Relaxed structures: Cs2UBr6

In Cs2UBr6, a fraction x of the Cs atoms was replaced by K. Every composition used one cell of 9 atoms with 2 of these sites, and the atoms and the lattice relaxed.

CsKUBr6 (F-43m), spin-polarized, unstable to distortion according to a learned potential, relaxed in r2SCAN (VASP):
{"group": "F-43m", "cell": {"a": 11.06}, "sites": [["Br", "24f", 0, 0, 0.2505], ["Cs", "4d", 0.25, 0.25, 0.75], ["K", "4c", 0.25, 0.25, 0.25], ["U", "4a", 0, 0, 0]]}

K2UBr6 (Fm-3m), spin-polarized, unstable to distortion according to a learned potential, relaxed in r2SCAN (VASP):
{"group": "Fm-3m", "cell": {"a": 10.911}, "sites": [["Br", "24e", 0, 0, 0.2532], ["K", "8c", 0.25, 0.25, 0.25], ["U", "4a", 0, 0, 0]]}
